Relaxed structures: GaAlAs2

A uniaxial stress strained GaAlAs2 along [001]. Positive strain is tensile. The atoms and the rest of the lattice relaxed, so that the only stress is the imposed one.

GaAlAs2 (P-4m2), -1% uniaxial strain along [001], relaxed in LDA (VASP):
{"group": "P-4m2", "cell": {"a": 3.996, "c": 5.568}, "sites": [["Al", "1a", 0, 0, 0], ["As", "2g", 0, 0.5, 0.7496], ["Ga", "1c", 0.5, 0.5, 0.5]]}

GaAlAs2 (P-4m2), +1% uniaxial strain along [001], relaxed in LDA (VASP):
{"group": "P-4m2", "cell": {"a": 3.97, "c": 5.68}, "sites": [["Al", "1a", 0, 0, 0], ["As", "2g", 0, 0.5, 0.7493], ["Ga", "1c", 0.5, 0.5, 0.5]]}

GaAlAs2 (P-4m2), +2% uniaxial strain along [001], relaxed in LDA (VASP):
{"group": "P-4m2", "cell": {"a": 3.958, "c": 5.736}, "sites": [["Al", "1a", 0, 0, 0], ["As", "2g", 0, 0.5, 0.7492], ["Ga", "1c", 0.5, 0.5, 0.5]]}

GaAlAs2 (P-4m2), +2% uniaxial strain along [001], other dimensions held, relaxed in LDA (VASP):
{"group": "P-4m2", "cell": {"a": 3.983, "c": 5.736}, "sites": [["Al", "1a", 0, 0, 0], ["As", "2g", 0, 0.5, 0.7493], ["Ga", "1c", 0.5, 0.5, 0.5]]}
